Relaxed structures: TaWMo

Films of TaWMo with (010) faces were cut to different thicknesses. Each has the bulk's composition, and bare surfaces. Indices refer to the conventional cell of the ordered crystal (Fmm2). The in-plane lattice was held at the bulk's, and all atoms relaxed.

TaWMo (Fmm2), relaxed in PBE (VASP):
{"group": "Fmm2", "cell": {"a": 3.207, "b": 4.594, "c": 13.547}, "sites": [["Mo", "4a", 0, 0, 0.3357], ["Ta", "4a", 0, 0, 0.6671], ["W", "4a", 0, 0, 0.9972]]}

The (010) surface of TaWMo (Fmm2), 4.6 Å film, relaxed in PBE (VASP):
6
Lattice="6.9609 0.0002 0 -0.7389 3.1209 0 0 0 15.2945" pbc="T T F"
Ta 4.02 2.6 6.475
Mo 2.222 0.526 6.657
W 6.571 1.556 6.652
Mo 1.853 2.087 8.638
W 6.202 3.116 8.642
Ta 4.389 1.039 8.819

The (010) surface of TaWMo (Fmm2), 6.9 Å film, relaxed in PBE (VASP):
9
Lattice="6.9609 0.0002 0 -0.7389 3.1209 0 0 0 17.5889" pbc="T T F"
Ta 4.023 2.601 6.451
Mo 2.161 0.512 6.598
W -0.331 1.57 6.611
W 0.013 0.003 8.794
Ta 4.382 1.038 8.794
Mo 1.824 2.08 8.794
Mo 2.161 0.512 10.991
W -0.331 1.57 10.978
Ta 4.023 2.601 11.138

The (010) surface of TaWMo (Fmm2), 9.2 Å film, relaxed in PBE (VASP):
12
Lattice="6.9609 0.0002 0 -0.7389 3.1209 0 0 0 19.8834" pbc="T T F"
Ta 4.032 2.603 6.452
Mo 2.157 0.511 6.603
W -0.33 1.57 6.612
W 0.02 0.005 8.795
Ta 4.385 1.038 8.766
Mo 1.811 2.077 8.789
Mo 2.18 0.516 11.095
W -0.35 1.565 11.089
Ta 4.015 2.599 11.117
W 0.04 0.009 13.271
Mo 1.788 2.071 13.281
Ta 4.401 1.042 13.431

The (010) surface of TaWMo (Fmm2), 11.5 Å film, relaxed in PBE (VASP):
15
Lattice="6.9609 0.0002 0 -0.7389 3.1209 0 0 0 22.1778" pbc="T T F"
Ta 4.033 2.603 6.453
Mo 2.15 0.509 6.597
W -0.323 1.571 6.611
W 0.023 0.005 8.797
Ta 4.385 1.038 8.766
Mo 1.809 2.076 8.785
Mo 2.166 0.513 11.089
W -0.335 1.569 11.089
Ta 4.015 2.598 11.089
W 0.023 0.005 13.381
Ta 4.385 1.038 13.412
Mo 1.809 2.076 13.393
Mo 2.15 0.509 15.581
W -0.323 1.571 15.567
Ta 4.033 2.603 15.725
